Cu6Zn (R-3m)

The starting structure is that of Cu (Fm-3m), with 1/7 of the Cu replaced by Zn in one ordered arrangement.

How was it computed?
PBEsol: plane-wave DFT (VASP), gave the structure
PET-MAD-S 1.6: machine-learned potential, relaxed for itself

Computing times, on virtual CPUs of a shared server
Method | k-points | One run
PBEsol (VASP) | 16×16×16 | 6.7 min on 2 CPUs
PET-MAD-S 1.6 | n/a | under 1 s on 1 CPU
One run is the wall time to compute the 7-atom cell from scratch, at fixed geometry with those k-points, plus any analysis of its bands, orbitals and charges, which differs between methods.

The density of states is a broadened average over interpolated bands, and can be 20% or more from the value at the Fermi level itself.

Where are the atoms?
The crystal is trigonal (R-3m). Its primitive cell in extended XYZ format, in Å:
7
Lattice="-2.5528 0 0 1.2764 -2.2108 0 1.2764 0.7369 14.4469" pbc="T T T"
Cu 0 -1.474 11.387
Cu 0 0 9.348
Cu 0 -1.474 5.099
Cu 0 0 3.06
Cu -1.276 -0.737 1.019
Cu 1.276 -0.737 13.428
Zn 1.276 -0.737 7.223

What does the calculation predict?
Formation energy (eV/atom): PBEsol gives −0.013, PET-MAD-S 1.6 gives −0.020
Volume per atom (Å³): PBEsol gives 11.65, PET-MAD-S 1.6 gives 11.77
Bulk modulus (GPa): PET-MAD-S 1.6 gives 128
Density of states at E_F (states/eV per atom): PBEsol gives 0.28

It has no band gap in PBEsol, and the states at the Fermi level are mainly Cu d and Cu p.

What is known of its stability?
At 0 K, PET-MAD-S 1.6 finds no imaginary vibration at the zone centre.